Relaxed structures: ZnSiO3

One point defect at a time was put into ZnSiO3: Zn-on-Si antisite; Si-on-Zn antisite. The perfect cell has 40 atoms. Its lattice was held, and the atoms relaxed.

A neutral Zn-on-Si antisite in ZnSiO3 (R-3), 40-atom cell, spin-polarized, relaxed in PBE:
{"group": "R3", "cell": {"a": 9.607, "c": 13.996}, "sites": [["O", "9b", 0.0023, 0.8197, 0.5695], ["O", "9b", 0.0192, 0.8575, 0.2374], ["O", "9b", 0.0224, 0.3557, 0.2356], ["O", "9b", 0.0243, 0.67, 0.0963], ["O", "9b", 0.0273, 0.1713, 0.094], ["O", "9b", 0.1501, 0.4763, 0.0932], ["O", "9b", 0.1733, 0.7029, 0.5803], ["O", "9b", 0.1767, 0.0247, 0.7575], ["Si", "3a", 0, 0, 0.1598], ["Si", "9b", 0.0002, 0.5017, 0.8381], ["Si", "9b", 0.0056, 0.5012, 0.1604], ["Zn", "3a", 0, 0, 0.367], ["Zn", "3a", 0, 0, 0.6405], ["Zn", "3a", 0, 0, 0.8469], ["Zn", "9b", 0.1646, 0.3357, 0.9628], ["Zn", "9b", 0.1667, 0.8298, 0.7034]]}

A neutral Si-on-Zn antisite in ZnSiO3 (R-3), 40-atom cell, relaxed in PBE:
{"group": "R3", "cell": {"a": 9.607, "c": 13.996}, "sites": [["O", "9b", 0.0008, 0.6872, 0.4292], ["O", "9b", 0.0029, 0.8273, 0.5621], ["O", "9b", 0.0195, 0.8558, 0.2371], ["O", "9b", 0.0247, 0.1704, 0.0949], ["O", "9b", 0.0298, 0.3623, 0.2394], ["O", "9b", 0.1436, 0.4709, 0.0899], ["O", "9b", 0.1633, 0.0117, 0.7759], ["O", "9b", 0.1781, 0.1491, 0.9128], ["Si", "3a", 0, 0, 0.1603], ["Si", "3a", 0, 0, 0.6214], ["Si", "3a", 0, 0, 0.8454], ["Si", "9b", 0.0005, 0.4968, 0.1612], ["Si", "9b", 0.0015, 0.5015, 0.8346], ["Zn", "3a", 0, 0, 0.3686], ["Zn", "9b", 0.0037, 0.5006, 0.3709], ["Zn", "9b", 0.162, 0.3341, 0.96]]}
